Sc2InGa2N5 (Imm2)

Sc2InGa2N5 was derived from Sc2InAl2N5 (Imm2; itself made from ScN by substitution) by replacing Al by Ga.

How was it computed?
PBEsol: plane-wave DFT (VASP), gave the structure
SevenNet-0: machine-learned potential, relaxed for itself

Computing times, on virtual CPUs of a shared server
Method | k-points | One run
PBEsol (VASP) | 8×8×8 | 3.6 min on 2 CPUs
SevenNet-0 | n/a | under 1 s on 1 CPU
One run is the wall time to compute the 10-atom cell from scratch, at fixed geometry with those k-points, plus any analysis of its bands, orbitals and charges, which differs between methods.

A machine-learned potential finds that this structure, once disturbed, distorts and gains at least 8 meV per atom.

Where are the atoms?
The crystal is orthorhombic (Imm2). Its primitive cell in extended XYZ format, in Å:
10
Lattice="-3.1211 0 0 0 4.4771 0 1.5606 -2.2386 -7.7244" pbc="T T T"
N -1.561 0 -7.619
N -1.561 0 -1.628
N 0 2.239 -3.251
N -1.561 0 -4.541
N 0 2.239 -6.159
Ga 0 0 -3.141
Ga -1.561 2.239 -4.646
Sc -1.561 2.239 -7.709
Sc 0 0 -6.081
In -1.561 2.239 -1.57

Sc has 6 N at 2.19 to 2.27 Å; In has 6 N at 2.24 to 2.29 Å; Ga has 6 N at 2.09 to 2.24 Å.

What does the calculation predict?
Property | PBEsol | SevenNet-0
Band gap (eV) | 1.40 | n/a
Formation energy (eV/atom) | −0.836 | −0.732
Volume per atom (Å³) | 10.79 | 11.16
Harmonic-mean electron mass (m_e) | 0.354 | n/a
Long-wavelength refractive index | 3.06 | n/a

In PBEsol the gap is direct; the valence edge is mainly N p; the conduction edge is mainly Sc d. Local-orbital LDA in the program SIESTA disagrees on the formation energy, giving −1.241 eV/atom.

What is known of its stability?
At 0 K, PBEsol finds it unstable, with imaginary vibration at the zone centre (down to 122i cm⁻¹).